Relaxed structures: Mg3Y2Cu

Films of Mg3Y2Cu with (10-10) faces were cut to different thicknesses. Each has the bulk's composition, and bare surfaces. Indices refer to the conventional cell of the ordered crystal (P63/mmc). The in-plane lattice was held at the bulk's, and all atoms relaxed.

The (10-10) surface of Mg3Y2Cu (P63/mmc), 5.1 Å film, relaxed in r2SCAN:
12
Lattice="5.8891 0 0 0 9.2972 0 0 0 16.3864" pbc="T T F"
Mg 2.945 2.324 6.387
Y 0 0.606 6.678
Y 0 4.042 6.678
Mg 1.496 6.973 7.372
Mg 4.393 6.973 7.372
Cu 2.945 0 8.193
Cu 2.945 4.649 8.193
Mg 1.496 2.324 9.014
Mg 4.393 2.324 9.014
Y 0 5.255 9.709
Y 0 8.691 9.709
Mg 2.945 6.973 9.999

The (10-10) surface of Mg3Y2Cu (P63/mmc), 5.1 Å film, relaxed in PBEsol:
12
Lattice="5.8655 0 0 0 9.0951 0 0 0 16.3864" pbc="T T F"
Mg 2.933 2.274 6.404
Y 0 0.605 6.716
Y 0 3.942 6.716
Mg 1.491 6.821 7.356
Mg 4.374 6.821 7.356
Cu 2.933 0 8.193
Cu 2.933 4.548 8.193
Mg 1.491 2.274 9.03
Mg 4.374 2.274 9.03
Y 0 5.153 9.67
Y 0 8.49 9.67
Mg 2.933 6.821 9.982

The (10-10) surface of Mg3Y2Cu (P63/mmc), 10.2 Å film, relaxed in r2SCAN:
24
Lattice="5.8891 0 0 0 9.2972 0 0 0 21.466" pbc="T T F"
Mg 2.945 2.324 6.423
Y 0 0.585 6.692
Y 0 4.064 6.692
Mg 1.494 6.973 7.322
Mg 4.395 6.973 7.322
Cu 2.945 4.674 8.381
Cu 2.945 9.271 8.381
Mg 1.499 2.324 9.01
Mg 4.39 2.324 9.01
Y 0 5.202 9.949
Mg 2.945 6.973 9.853
Y 0 8.744 9.949
Y 2.945 0.553 11.517
Y 2.945 4.095 11.517
Mg 0 2.324 11.613
Mg 1.445 6.973 12.456
Mg 4.444 6.973 12.456
Cu 0 0.026 13.085
Cu 0 4.623 13.085
Mg 1.451 2.324 14.144
Mg 4.438 2.324 14.144
Y 2.945 5.233 14.774
Y 2.945 8.712 14.774
Mg 0 6.973 15.043

The (10-10) surface of Mg3Y2Cu (P63/mmc), 10.2 Å film, relaxed in PBEsol:
24
Lattice="5.8655 0 0 0 9.0951 0 0 0 21.466" pbc="T T F"
Mg 2.933 2.274 6.438
Y 0 0.58 6.74
Y 0 3.967 6.74
Mg 1.491 6.821 7.315
Mg 4.374 6.821 7.315
Cu 2.933 4.565 8.357
Cu 2.933 9.078 8.357
Mg 1.498 2.274 9.038
Mg 4.367 2.274 9.038
Y 0 5.09 9.923
Mg 2.933 6.821 9.851
Y 0 8.553 9.923
Y 2.933 0.542 11.543
Y 2.933 4.005 11.543
Mg 0 2.274 11.615
Mg 1.435 6.821 12.428
Mg 4.431 6.821 12.428
Cu 0 0.017 13.109
Cu 0 4.53 13.109
Mg 1.441 2.274 14.151
Mg 4.424 2.274 14.151
Y 2.933 5.128 14.726
Y 2.933 8.515 14.726
Mg 0 6.821 15.028

The (10-10) surface of Mg3Y2Cu (P63/mmc), 15.2 Å film, relaxed in r2SCAN:
36
Lattice="5.8891 0 0 0 9.2972 0 0 0 26.5455" pbc="T T F"
Mg 2.945 2.324 6.397
Y 0 0.594 6.656
Y 0 4.055 6.656
Mg 1.5 6.973 7.316
Mg 4.389 6.973 7.316
Cu 2.945 4.674 8.375
Cu 2.945 9.271 8.375
Mg 1.499 2.324 8.997
Mg 4.39 2.324 8.997
Y 0 5.192 9.881
Mg 2.945 6.973 9.865
Y 0 8.754 9.881
Y 2.945 0.559 11.53
Y 2.945 4.089 11.53
Mg 0 2.324 11.604
Mg 1.446 6.973 12.455
Mg 4.443 6.973 12.455
Cu 0 0 13.273
Cu 0 4.649 13.273
Mg 1.446 2.324 14.09
Mg 4.443 2.324 14.09
Mg 0 6.973 14.942
Y 2.945 5.208 15.016
Y 2.945 8.738 15.016
Y 0 0.543 16.665
Mg 2.945 2.324 16.681
Y 0 4.105 16.665
Mg 1.499 6.973 17.548
Mg 4.39 6.973 17.548
Cu 2.945 0.026 18.17
Cu 2.945 4.623 18.17
Mg 1.5 2.324 19.23
Mg 4.389 2.324 19.23
Y 0 5.243 19.89
Y 0 8.703 19.89
Mg 2.945 6.973 20.149

The (10-10) surface of Mg3Y2Cu (P63/mmc), 15.2 Å film, relaxed in PBEsol:
36
Lattice="5.8655 0 0 0 9.0951 0 0 0 26.5455" pbc="T T F"
Mg 2.933 2.274 6.426
Y 0 0.584 6.72
Y 0 3.963 6.72
Mg 1.496 6.821 7.327
Mg 4.369 6.821 7.327
Cu 2.933 4.566 8.372
Cu 2.933 9.077 8.372
Mg 1.494 2.274 9.031
Mg 4.372 2.274 9.031
Y 0 5.088 9.889
Mg 2.933 6.821 9.873
Y 0 8.554 9.889
Y 2.933 0.547 11.535
Y 2.933 4.001 11.535
Mg 0 2.274 11.61
Mg 1.44 6.821 12.457
Mg 4.425 6.821 12.457
Cu 0 0 13.273
Cu 0 4.548 13.273
Mg 1.44 2.274 14.088
Mg 4.425 2.274 14.088
Mg 0 6.821 14.935
Y 2.933 5.095 15.01
Y 2.933 8.548 15.01
Y 0 0.541 16.656
Mg 2.933 2.274 16.672
Y 0 4.007 16.656
Mg 1.494 6.821 17.515
Mg 4.372 6.821 17.515
Cu 2.933 0.018 18.173
Cu 2.933 4.529 18.173
Mg 1.496 2.274 19.219
Mg 4.369 2.274 19.219
Y 0 5.132 19.826
Y 0 8.511 19.826
Mg 2.933 6.821 20.12
